Relaxed structures: MgTiO3

In MgTiO3, one Mg atom in 14 was replaced by Cr or Ta. All runs used one cell of 70 atoms, in which the atoms and the lattice relaxed.

Cr substituting for Mg in MgTiO3 (R-3), 1 in 14, spin-polarized, relaxed in r2SCAN:
{"group": "R3", "cell": {"a": 13.37, "c": 13.863}, "sites": [["Cr", "3a", 0, 0, 0.8484], ["Mg", "3a", 0, 0, 0.1449], ["Mg", "9b", 0.0474, 0.809, 0.5214], ["Mg", "9b", 0.0484, 0.8092, 0.812], ["Mg", "9b", 0.1426, 0.4289, 0.1455], ["Mg", "9b", 0.143, 0.4289, 0.8548], ["O", "9b", 0.003, 0.6553, 0.5867], ["O", "9b", 0.0136, 0.3357, 0.7468], ["O", "9b", 0.034, 0.4739, 0.9204], ["O", "9b", 0.0358, 0.1273, 0.7489], ["O", "9b", 0.0452, 0.1542, 0.0803], ["O", "9b", 0.0499, 0.4656, 0.2536], ["O", "9b", 0.0584, 0.4897, 0.5867], ["O", "9b", 0.0615, 0.1451, 0.4134], ["O", "9b", 0.1294, 0.0933, 0.2535], ["O", "9b", 0.132, 0.7491, 0.0804], ["O", "9b", 0.1397, 0.7724, 0.4137], ["O", "9b", 0.1454, 0.0843, 0.5868], ["O", "9b", 0.149, 0.105, 0.9186], ["O", "9b", 0.1565, 0.7635, 0.7459], ["Ti", "3a", 0, 0, 0.3557], ["Ti", "3a", 0, 0, 0.6424], ["Ti", "9b", 0.0474, 0.8091, 0.3111], ["Ti", "9b", 0.0489, 0.8104, 0.0225], ["Ti", "9b", 0.1424, 0.4272, 0.3556], ["Ti", "9b", 0.1431, 0.4286, 0.6443]]}

Cr substituting for Mg in MgTiO3 (R-3), 1 in 14, spin-polarized, relaxed in PBEsol:
{"group": "R3", "cell": {"a": 13.356, "c": 13.831}, "sites": [["Cr", "3a", 0, 0, 0.1517], ["Mg", "3a", 0, 0, 0.8558], ["Mg", "9b", 0.047, 0.2377, 0.5215], ["Mg", "9b", 0.0474, 0.2377, 0.8116], ["Mg", "9b", 0.1424, 0.7141, 0.1448], ["Mg", "9b", 0.143, 0.7151, 0.855], ["O", "9b", 0.0021, 0.3471, 0.5866], ["O", "9b", 0.0149, 0.6783, 0.7467], ["O", "9b", 0.034, 0.5606, 0.9196], ["O", "9b", 0.0356, 0.9064, 0.7467], ["O", "9b", 0.044, 0.8959, 0.0815], ["O", "9b", 0.0494, 0.5845, 0.2529], ["O", "9b", 0.06, 0.57, 0.5876], ["O", "9b", 0.0613, 0.9162, 0.4131], ["O", "9b", 0.1268, 0.0347, 0.2506], ["O", "9b", 0.1319, 0.383, 0.0796], ["O", "9b", 0.1409, 0.3671, 0.4128], ["O", "9b", 0.1449, 0.0618, 0.5866], ["O", "9b", 0.1547, 0.0453, 0.9197], ["O", "9b", 0.1564, 0.3919, 0.7467], ["Ti", "3a", 0, 0, 0.3566], ["Ti", "3a", 0, 0, 0.6446], ["Ti", "9b", 0.0477, 0.2377, 0.0224], ["Ti", "9b", 0.0485, 0.2394, 0.3113], ["Ti", "9b", 0.1422, 0.7139, 0.3553], ["Ti", "9b", 0.1438, 0.7155, 0.6445]]}

Cr substituting for Mg in MgTiO3 (R-3), 1 in 14, spin-polarized, relaxed in r2SCAN+rVV10:
{"group": "R3", "cell": {"a": 13.342, "c": 13.823}, "sites": [["Cr", "3a", 0, 0, 0.8485], ["Mg", "3a", 0, 0, 0.145], ["Mg", "9b", 0.0474, 0.809, 0.5213], ["Mg", "9b", 0.0483, 0.8091, 0.812], ["Mg", "9b", 0.1426, 0.4289, 0.1455], ["Mg", "9b", 0.143, 0.4289, 0.8548], ["O", "9b", 0.0031, 0.6555, 0.5866], ["O", "9b", 0.0135, 0.3358, 0.7468], ["O", "9b", 0.0341, 0.4737, 0.9203], ["O", "9b", 0.0362, 0.1274, 0.7491], ["O", "9b", 0.045, 0.154, 0.0804], ["O", "9b", 0.0502, 0.4658, 0.2536], ["O", "9b", 0.0582, 0.4896, 0.5865], ["O", "9b", 0.0614, 0.1453, 0.4135], ["O", "9b", 0.1295, 0.0931, 0.2534], ["O", "9b", 0.1323, 0.7492, 0.0804], ["O", "9b", 0.1396, 0.7722, 0.4138], ["O", "9b", 0.1456, 0.0846, 0.5867], ["O", "9b", 0.1488, 0.1049, 0.9185], ["O", "9b", 0.1565, 0.7637, 0.746], ["Ti", "3a", 0, 0, 0.3557], ["Ti", "3a", 0, 0, 0.6424], ["Ti", "9b", 0.0475, 0.8091, 0.3111], ["Ti", "9b", 0.0489, 0.8104, 0.0224], ["Ti", "9b", 0.1425, 0.4273, 0.3556], ["Ti", "9b", 0.1431, 0.4285, 0.6443]]}

Ta substituting for Mg in MgTiO3 (R-3), 1 in 14, spin-polarized, relaxed in r2SCAN:
{"group": "R3", "cell": {"a": 13.413, "c": 13.926}, "sites": [["Mg", "3a", 0, 0, 0.1456], ["Mg", "9b", 0.0487, 0.8089, 0.5207], ["Mg", "9b", 0.0491, 0.8044, 0.8093], ["Mg", "9b", 0.1439, 0.4307, 0.8554], ["Mg", "9b", 0.1447, 0.432, 0.1464], ["O", "9b", 0.0038, 0.6552, 0.5864], ["O", "9b", 0.0131, 0.3366, 0.7525], ["O", "9b", 0.0335, 0.4732, 0.9219], ["O", "9b", 0.0371, 0.1272, 0.7498], ["O", "9b", 0.0471, 0.1535, 0.0805], ["O", "9b", 0.0566, 0.49, 0.5875], ["O", "9b", 0.057, 0.4706, 0.253], ["O", "9b", 0.0616, 0.1445, 0.4122], ["O", "9b", 0.1298, 0.0943, 0.2534], ["O", "9b", 0.1318, 0.75, 0.0812], ["O", "9b", 0.1377, 0.7715, 0.412], ["O", "9b", 0.1435, 0.1012, 0.9151], ["O", "9b", 0.1442, 0.0869, 0.5857], ["O", "9b", 0.1579, 0.7641, 0.7434], ["Ta", "3a", 0, 0, 0.8526], ["Ti", "3a", 0, 0, 0.3542], ["Ti", "3a", 0, 0, 0.6372], ["Ti", "9b", 0.0475, 0.8079, 0.3124], ["Ti", "9b", 0.0505, 0.8109, 0.0229], ["Ti", "9b", 0.1313, 0.4207, 0.6497], ["Ti", "9b", 0.1379, 0.4246, 0.3519]]}

Ta substituting for Mg in MgTiO3 (R-3), 1 in 14, spin-polarized, relaxed in PBEsol:
{"group": "R3", "cell": {"a": 13.4, "c": 13.871}, "sites": [["Mg", "3a", 0, 0, 0.1443], ["Mg", "9b", 0.0475, 0.8094, 0.5218], ["Mg", "9b", 0.0503, 0.8047, 0.811], ["Mg", "9b", 0.1428, 0.43, 0.8553], ["Mg", "9b", 0.1433, 0.43, 0.1448], ["O", "9b", 0.0041, 0.656, 0.5868], ["O", "9b", 0.0133, 0.3363, 0.7464], ["O", "9b", 0.0341, 0.4748, 0.9211], ["O", "9b", 0.0378, 0.1287, 0.7511], ["O", "9b", 0.0455, 0.1542, 0.0797], ["O", "9b", 0.0519, 0.4666, 0.2536], ["O", "9b", 0.0577, 0.4906, 0.5869], ["O", "9b", 0.0621, 0.1448, 0.4129], ["O", "9b", 0.1295, 0.0933, 0.2532], ["O", "9b", 0.1312, 0.7482, 0.0814], ["O", "9b", 0.1398, 0.7717, 0.4138], ["O", "9b", 0.1455, 0.0845, 0.586], ["O", "9b", 0.146, 0.1014, 0.9167], ["O", "9b", 0.1578, 0.7636, 0.7444], ["Ta", "3a", 0, 0, 0.8516], ["Ti", "3a", 0, 0, 0.3553], ["Ti", "3a", 0, 0, 0.6427], ["Ti", "9b", 0.0457, 0.8086, 0.3116], ["Ti", "9b", 0.0502, 0.8102, 0.0224], ["Ti", "9b", 0.1351, 0.4233, 0.6486], ["Ti", "9b", 0.1452, 0.4269, 0.3526]]}

Ta substituting for Mg in MgTiO3 (R-3), 1 in 14, spin-polarized, relaxed in r2SCAN+rVV10:
{"group": "R3", "cell": {"a": 13.384, "c": 13.882}, "sites": [["Mg", "3a", 0, 0, 0.1456], ["Mg", "9b", 0.0486, 0.8089, 0.5207], ["Mg", "9b", 0.0491, 0.8044, 0.8094], ["Mg", "9b", 0.1439, 0.4306, 0.8554], ["Mg", "9b", 0.1446, 0.4319, 0.1463], ["O", "9b", 0.004, 0.6554, 0.5863], ["O", "9b", 0.0131, 0.3367, 0.7527], ["O", "9b", 0.0335, 0.473, 0.9217], ["O", "9b", 0.0374, 0.1273, 0.7498], ["O", "9b", 0.0468, 0.1531, 0.0803], ["O", "9b", 0.0567, 0.4901, 0.5873], ["O", "9b", 0.0571, 0.4709, 0.253], ["O", "9b", 0.0616, 0.1446, 0.4123], ["O", "9b", 0.1299, 0.0941, 0.2533], ["O", "9b", 0.1321, 0.75, 0.0813], ["O", "9b", 0.1378, 0.7714, 0.4121], ["O", "9b", 0.1439, 0.1014, 0.9153], ["O", "9b", 0.1445, 0.0871, 0.5857], ["O", "9b", 0.1579, 0.7642, 0.7436], ["Ta", "3a", 0, 0, 0.8528], ["Ti", "3a", 0, 0, 0.3542], ["Ti", "3a", 0, 0, 0.6371], ["Ti", "9b", 0.0476, 0.8079, 0.3124], ["Ti", "9b", 0.0504, 0.8108, 0.0229], ["Ti", "9b", 0.1313, 0.4206, 0.6496], ["Ti", "9b", 0.1379, 0.4247, 0.3519]]}
